Hexagonal TbCoAs from first principles

The starting structure is that of LuNiP (P63/mmc), with Lu replaced by Tb, Ni replaced by Co, and P replaced by As.

VASP relaxed the atoms and the lattice in PBE, with PBE PAW potentials (Co, As, Tb_3), a 520 eV cutoff, Gaussian smearing of 0.1 eV and 8×8×2 k-points along the computed cell's own vectors. The spins are collinear and spin–orbit coupling is left out, so no moment has an orbital part. An atom's moment is the part within a sphere round it, so the atoms' moments needn't add up to the cell's. In a test, a search of spin orders like the one below ended with antiparallel spins for three in four known antiferromagnets, and with parallel ones for seven in eight ferromagnets.

Computing times, on virtual CPUs of a shared server
Method | k-points | Work | Runs | Total CPU time
PBE (VASP) | 8×8×2 | 1 cell of 12 atoms, relaxed | 7 | 5.9 h
A total includes any relaxation, mostly from another method's geometry, and further runs for band edges, spin states, other properties or references, whose cells and meshes can differ.

The 4f electrons of Tb are frozen in the core, as in Tb³⁺, so no computed moment includes theirs. By Hund's rules the free ion has 9 μB, from spin and orbit together, and a crystal's field can lower that. The PBE formation energy is against the pure elements, each relaxed by the same method, and has no fitted corrections. In a test on known compounds, such values lay typically 0.05 eV per atom from measured enthalpies, and over 0.18 in one case of ten. It doesn't show whether the crystal is stable against other compounds.

The crystal is hexagonal, P63/mmc (No. 194), with a = 4.030 Å, c = 15.764 Å. These and the sites are of the conventional cell, and the computed one has 12 atoms.

Element | Site | Position | Spin moment in PBE, without the 4f electrons of Tb (μB)
Co | 4f | 1/3, 2/3, 0.1297 | 0.47
As | 4f | 2/3, 1/3, 0.1230 | 0.02
Tb | 2a | 0, 0, 0 | −0.05
Tb | 2b | 0, 0, 1/4 | −0.04

Net spin moment of the 12-atom cell, without the 4f electrons of Tb: PBE gives 1.76 μB
Formation energy: PBE gives −0.854 eV/atom
Volume: PBE gives 18.48 Å³ per atom

In PBE the state given has parallel spins, and no gap or one of under 0.1 eV. Its spins started with sizes of 2.5 μB on Co. The crystal was first relaxed from a start with parallel spins, and two other patterns of signs were then tried at that geometry. The first state is the one given. The nearest other had antiparallel spins that cancel, and lay 7 meV per atom of Co above it. So small a difference leaves the true order open. The relaxation kept the symmetry of the atoms and their starting spins. Any distortions of under 0.02 Å were then averaged out.